Relaxed structures: Sn5Ge2Si3

Hydrostatic pressure was applied to Sn5Ge2Si3. The atoms and the lattice relaxed at each pressure.

Sn5Ge2Si3 (R3m), relaxed in PBEsol (our DFT code):
{"group": "R3m", "cell": {"a": 4.24, "c": 53.166}, "sites": [["Ge", "3a", 0, 0, 0.3022], ["Ge", "3a", 0, 0, 0.6493], ["Si", "3a", 0, 0, 0.0491], ["Si", "3a", 0, 0, 0.5026], ["Si", "3a", 0, 0, 0.8474], ["Sn", "3a", 0, 0, 0.0976], ["Sn", "3a", 0, 0, 0.2525], ["Sn", "3a", 0, 0, 0.4539], ["Sn", "3a", 0, 0, 0.6993], ["Sn", "3a", 0, 0, 0.8961]]}

Sn5Ge2Si3 (R3m), relaxed in AM05 (VASP):
{"group": "R3m", "cell": {"a": 4.257, "c": 53.316}, "sites": [["Ge", "3a", 0, 0, 0.3507], ["Ge", "3a", 0, 0, 0.6979], ["Si", "3a", 0, 0, 0.1526], ["Si", "3a", 0, 0, 0.4975], ["Si", "3a", 0, 0, 0.9509], ["Sn", "3a", 0, 0, 0.1038], ["Sn", "3a", 0, 0, 0.3006], ["Sn", "3a", 0, 0, 0.5462], ["Sn", "3a", 0, 0, 0.7477], ["Sn", "3a", 0, 0, 0.9023]]}

Sn5Ge2Si3 (R3m), relaxed in OFR2 (VASP):
{"group": "R3m", "cell": {"a": 4.24, "c": 52.89}, "sites": [["Ge", "3a", 0, 0, 0.3022], ["Ge", "3a", 0, 0, 0.6493], ["Si", "3a", 0, 0, 0.049], ["Si", "3a", 0, 0, 0.5024], ["Si", "3a", 0, 0, 0.8476], ["Sn", "3a", 0, 0, 0.0977], ["Sn", "3a", 0, 0, 0.2524], ["Sn", "3a", 0, 0, 0.4535], ["Sn", "3a", 0, 0, 0.6994], ["Sn", "3a", 0, 0, 0.8965]]}

Sn5Ge2Si3 (R3m), relaxed in HISS (our DFT code):
{"group": "R3m", "cell": {"a": 4.246, "c": 52.577}, "sites": [["Ge", "3a", 0, 0, 0.3508], ["Ge", "3a", 0, 0, 0.698], ["Si", "3a", 0, 0, 0.1522], ["Si", "3a", 0, 0, 0.4978], ["Si", "3a", 0, 0, 0.9509], ["Sn", "3a", 0, 0, 0.1031], ["Sn", "3a", 0, 0, 0.3004], ["Sn", "3a", 0, 0, 0.5469], ["Sn", "3a", 0, 0, 0.748], ["Sn", "3a", 0, 0, 0.902]]}

Sn5Ge2Si3 (R3m), relaxed in HSE06 (our DFT code):
{"group": "R3m", "cell": {"a": 4.269, "c": 52.937}, "sites": [["Ge", "3a", 0, 0, 0.302], ["Ge", "3a", 0, 0, 0.6493], ["Si", "3a", 0, 0, 0.0492], ["Si", "3a", 0, 0, 0.5022], ["Si", "3a", 0, 0, 0.8478], ["Sn", "3a", 0, 0, 0.098], ["Sn", "3a", 0, 0, 0.252], ["Sn", "3a", 0, 0, 0.4532], ["Sn", "3a", 0, 0, 0.6996], ["Sn", "3a", 0, 0, 0.8968]]}

Sn5Ge2Si3 (R3m), relaxed in rev-vdW-DF2 (CP2K):
{"group": "R3m", "cell": {"a": 4.32, "c": 53.996}, "sites": [["Ge", "3a", 0, 0, 0.3021], ["Ge", "3a", 0, 0, 0.6494], ["Si", "3a", 0, 0, 0.0492], ["Si", "3a", 0, 0, 0.5024], ["Si", "3a", 0, 0, 0.8474], ["Sn", "3a", 0, 0, 0.0978], ["Sn", "3a", 0, 0, 0.2522], ["Sn", "3a", 0, 0, 0.4537], ["Sn", "3a", 0, 0, 0.6995], ["Sn", "3a", 0, 0, 0.8963]]}

Sn5Ge2Si3 (R3m), at 1 GPa, relaxed in PBEsol (our DFT code):
{"group": "R3m", "cell": {"a": 4.212, "c": 52.899}, "sites": [["Ge", "3a", 0, 0, 0.3022], ["Ge", "3a", 0, 0, 0.6492], ["Si", "3a", 0, 0, 0.049], ["Si", "3a", 0, 0, 0.5028], ["Si", "3a", 0, 0, 0.8472], ["Sn", "3a", 0, 0, 0.0975], ["Sn", "3a", 0, 0, 0.2526], ["Sn", "3a", 0, 0, 0.4541], ["Sn", "3a", 0, 0, 0.6992], ["Sn", "3a", 0, 0, 0.896]]}

Sn5Ge2Si3 (R3m), at 1 GPa, relaxed in r2SCAN (our DFT code):
{"group": "R3m", "cell": {"a": 4.242, "c": 52.852}, "sites": [["Ge", "3a", 0, 0, 0.3508], ["Ge", "3a", 0, 0, 0.6979], ["Si", "3a", 0, 0, 0.1523], ["Si", "3a", 0, 0, 0.4976], ["Si", "3a", 0, 0, 0.951], ["Sn", "3a", 0, 0, 0.1035], ["Sn", "3a", 0, 0, 0.3006], ["Sn", "3a", 0, 0, 0.5465], ["Sn", "3a", 0, 0, 0.7476], ["Sn", "3a", 0, 0, 0.9023]]}

Sn5Ge2Si3 (R3m), at 1 GPa, relaxed in HISS (our DFT code):
{"group": "R3m", "cell": {"a": 4.222, "c": 52.354}, "sites": [["Ge", "3a", 0, 0, 0.3508], ["Ge", "3a", 0, 0, 0.698], ["Si", "3a", 0, 0, 0.1522], ["Si", "3a", 0, 0, 0.4978], ["Si", "3a", 0, 0, 0.9509], ["Sn", "3a", 0, 0, 0.1031], ["Sn", "3a", 0, 0, 0.3005], ["Sn", "3a", 0, 0, 0.5468], ["Sn", "3a", 0, 0, 0.7479], ["Sn", "3a", 0, 0, 0.9021]]}

Sn5Ge2Si3 (R3m), at 1 GPa, relaxed in HSE06 (our DFT code):
{"group": "R3m", "cell": {"a": 4.243, "c": 52.688}, "sites": [["Ge", "3a", 0, 0, 0.3507], ["Ge", "3a", 0, 0, 0.698], ["Si", "3a", 0, 0, 0.1523], ["Si", "3a", 0, 0, 0.4977], ["Si", "3a", 0, 0, 0.9509], ["Sn", "3a", 0, 0, 0.1033], ["Sn", "3a", 0, 0, 0.3004], ["Sn", "3a", 0, 0, 0.5467], ["Sn", "3a", 0, 0, 0.7479], ["Sn", "3a", 0, 0, 0.9021]]}

Sn5Ge2Si3 (R3m), at 1 GPa, relaxed in rev-vdW-DF2 (CP2K):
{"group": "R3m", "cell": {"a": 4.289, "c": 53.658}, "sites": [["Ge", "3a", 0, 0, 0.3022], ["Ge", "3a", 0, 0, 0.6493], ["Si", "3a", 0, 0, 0.0491], ["Si", "3a", 0, 0, 0.5025], ["Si", "3a", 0, 0, 0.8474], ["Sn", "3a", 0, 0, 0.0978], ["Sn", "3a", 0, 0, 0.2523], ["Sn", "3a", 0, 0, 0.4538], ["Sn", "3a", 0, 0, 0.6995], ["Sn", "3a", 0, 0, 0.8962]]}

Sn5Ge2Si3 (R3m), at 2 GPa, relaxed in PBEsol (our DFT code):
{"group": "R3m", "cell": {"a": 4.186, "c": 52.653}, "sites": [["Ge", "3a", 0, 0, 0.3023], ["Ge", "3a", 0, 0, 0.6492], ["Si", "3a", 0, 0, 0.049], ["Si", "3a", 0, 0, 0.503], ["Si", "3a", 0, 0, 0.8471], ["Sn", "3a", 0, 0, 0.0975], ["Sn", "3a", 0, 0, 0.2527], ["Sn", "3a", 0, 0, 0.4543], ["Sn", "3a", 0, 0, 0.6992], ["Sn", "3a", 0, 0, 0.8958]]}

Sn5Ge2Si3 (R3m), at 2 GPa, relaxed in r2SCAN (our DFT code):
{"group": "R3m", "cell": {"a": 4.217, "c": 52.62}, "sites": [["Ge", "3a", 0, 0, 0.3022], ["Ge", "3a", 0, 0, 0.6492], ["Si", "3a", 0, 0, 0.049], ["Si", "3a", 0, 0, 0.5025], ["Si", "3a", 0, 0, 0.8476], ["Sn", "3a", 0, 0, 0.0977], ["Sn", "3a", 0, 0, 0.2524], ["Sn", "3a", 0, 0, 0.4537], ["Sn", "3a", 0, 0, 0.6993], ["Sn", "3a", 0, 0, 0.8964]]}

Sn5Ge2Si3 (R3m), at 2 GPa, relaxed in HISS (our DFT code):
{"group": "R3m", "cell": {"a": 4.201, "c": 52.136}, "sites": [["Ge", "3a", 0, 0, 0.3508], ["Ge", "3a", 0, 0, 0.698], ["Si", "3a", 0, 0, 0.1522], ["Si", "3a", 0, 0, 0.4977], ["Si", "3a", 0, 0, 0.951], ["Sn", "3a", 0, 0, 0.1032], ["Sn", "3a", 0, 0, 0.3005], ["Sn", "3a", 0, 0, 0.5467], ["Sn", "3a", 0, 0, 0.7478], ["Sn", "3a", 0, 0, 0.9021]]}

Sn5Ge2Si3 (R3m), at 2 GPa, relaxed in HSE06 (our DFT code):
{"group": "R3m", "cell": {"a": 4.22, "c": 52.457}, "sites": [["Ge", "3a", 0, 0, 0.3021], ["Ge", "3a", 0, 0, 0.6492], ["Si", "3a", 0, 0, 0.0491], ["Si", "3a", 0, 0, 0.5023], ["Si", "3a", 0, 0, 0.8477], ["Sn", "3a", 0, 0, 0.0978], ["Sn", "3a", 0, 0, 0.2522], ["Sn", "3a", 0, 0, 0.4534], ["Sn", "3a", 0, 0, 0.6995], ["Sn", "3a", 0, 0, 0.8966]]}

Sn5Ge2Si3 (R3m), at 2 GPa, relaxed in rev-vdW-DF2 (CP2K):
{"group": "R3m", "cell": {"a": 4.259, "c": 53.355}, "sites": [["Ge", "3a", 0, 0, 0.3507], ["Ge", "3a", 0, 0, 0.6978], ["Si", "3a", 0, 0, 0.1527], ["Si", "3a", 0, 0, 0.4974], ["Si", "3a", 0, 0, 0.9509], ["Sn", "3a", 0, 0, 0.1039], ["Sn", "3a", 0, 0, 0.3006], ["Sn", "3a", 0, 0, 0.5462], ["Sn", "3a", 0, 0, 0.7476], ["Sn", "3a", 0, 0, 0.9023]]}

Sn5Ge2Si3 (R3m), at 3 GPa, relaxed in PBEsol (our DFT code):
{"group": "R3m", "cell": {"a": 4.162, "c": 52.427}, "sites": [["Ge", "3a", 0, 0, 0.3023], ["Ge", "3a", 0, 0, 0.6492], ["Si", "3a", 0, 0, 0.049], ["Si", "3a", 0, 0, 0.5031], ["Si", "3a", 0, 0, 0.847], ["Sn", "3a", 0, 0, 0.0975], ["Sn", "3a", 0, 0, 0.2527], ["Sn", "3a", 0, 0, 0.4545], ["Sn", "3a", 0, 0, 0.6991], ["Sn", "3a", 0, 0, 0.8957]]}

Sn5Ge2Si3 (R3m), at 3 GPa, relaxed in AM05 (VASP):
{"group": "R3m", "cell": {"a": 4.177, "c": 52.541}, "sites": [["Ge", "3a", 0, 0, 0.3022], ["Ge", "3a", 0, 0, 0.6492], ["Si", "3a", 0, 0, 0.0491], ["Si", "3a", 0, 0, 0.5031], ["Si", "3a", 0, 0, 0.847], ["Sn", "3a", 0, 0, 0.0976], ["Sn", "3a", 0, 0, 0.2525], ["Sn", "3a", 0, 0, 0.4544], ["Sn", "3a", 0, 0, 0.6992], ["Sn", "3a", 0, 0, 0.8958]]}

Sn5Ge2Si3 (R3m), at 3 GPa, relaxed in OFR2 (VASP):
{"group": "R3m", "cell": {"a": 4.167, "c": 52.213}, "sites": [["Ge", "3a", 0, 0, 0.3508], ["Ge", "3a", 0, 0, 0.6978], ["Si", "3a", 0, 0, 0.1526], ["Si", "3a", 0, 0, 0.4972], ["Si", "3a", 0, 0, 0.9511], ["Sn", "3a", 0, 0, 0.1038], ["Sn", "3a", 0, 0, 0.3008], ["Sn", "3a", 0, 0, 0.546], ["Sn", "3a", 0, 0, 0.7474], ["Sn", "3a", 0, 0, 0.9025]]}

Sn5Ge2Si3 (R3m), at 3 GPa, relaxed in r2SCAN (our DFT code):
{"group": "R3m", "cell": {"a": 4.193, "c": 52.411}, "sites": [["Ge", "3a", 0, 0, 0.3508], ["Ge", "3a", 0, 0, 0.6978], ["Si", "3a", 0, 0, 0.1525], ["Si", "3a", 0, 0, 0.4974], ["Si", "3a", 0, 0, 0.951], ["Sn", "3a", 0, 0, 0.1037], ["Sn", "3a", 0, 0, 0.3007], ["Sn", "3a", 0, 0, 0.5462], ["Sn", "3a", 0, 0, 0.7474], ["Sn", "3a", 0, 0, 0.9024]]}

Sn5Ge2Si3 (R3m), at 3 GPa, relaxed in HISS (our DFT code):
{"group": "R3m", "cell": {"a": 4.18, "c": 51.932}, "sites": [["Ge", "3a", 0, 0, 0.3021], ["Ge", "3a", 0, 0, 0.6492], ["Si", "3a", 0, 0, 0.049], ["Si", "3a", 0, 0, 0.5024], ["Si", "3a", 0, 0, 0.8477], ["Sn", "3a", 0, 0, 0.0978], ["Sn", "3a", 0, 0, 0.2523], ["Sn", "3a", 0, 0, 0.4534], ["Sn", "3a", 0, 0, 0.6994], ["Sn", "3a", 0, 0, 0.8967]]}

Sn5Ge2Si3 (R3m), at 3 GPa, relaxed in HSE06 (our DFT code):
{"group": "R3m", "cell": {"a": 4.197, "c": 52.245}, "sites": [["Ge", "3a", 0, 0, 0.3508], ["Ge", "3a", 0, 0, 0.6979], ["Si", "3a", 0, 0, 0.1524], ["Si", "3a", 0, 0, 0.4976], ["Si", "3a", 0, 0, 0.951], ["Sn", "3a", 0, 0, 0.1034], ["Sn", "3a", 0, 0, 0.3006], ["Sn", "3a", 0, 0, 0.5465], ["Sn", "3a", 0, 0, 0.7477], ["Sn", "3a", 0, 0, 0.9022]]}

Sn5Ge2Si3 (R3m), at 3 GPa, relaxed in rev-vdW-DF2 (CP2K):
{"group": "R3m", "cell": {"a": 4.232, "c": 53.081}, "sites": [["Ge", "3a", 0, 0, 0.3022], ["Ge", "3a", 0, 0, 0.6493], ["Si", "3a", 0, 0, 0.049], ["Si", "3a", 0, 0, 0.5027], ["Si", "3a", 0, 0, 0.8472], ["Sn", "3a", 0, 0, 0.0977], ["Sn", "3a", 0, 0, 0.2524], ["Sn", "3a", 0, 0, 0.454], ["Sn", "3a", 0, 0, 0.6994], ["Sn", "3a", 0, 0, 0.8961]]}
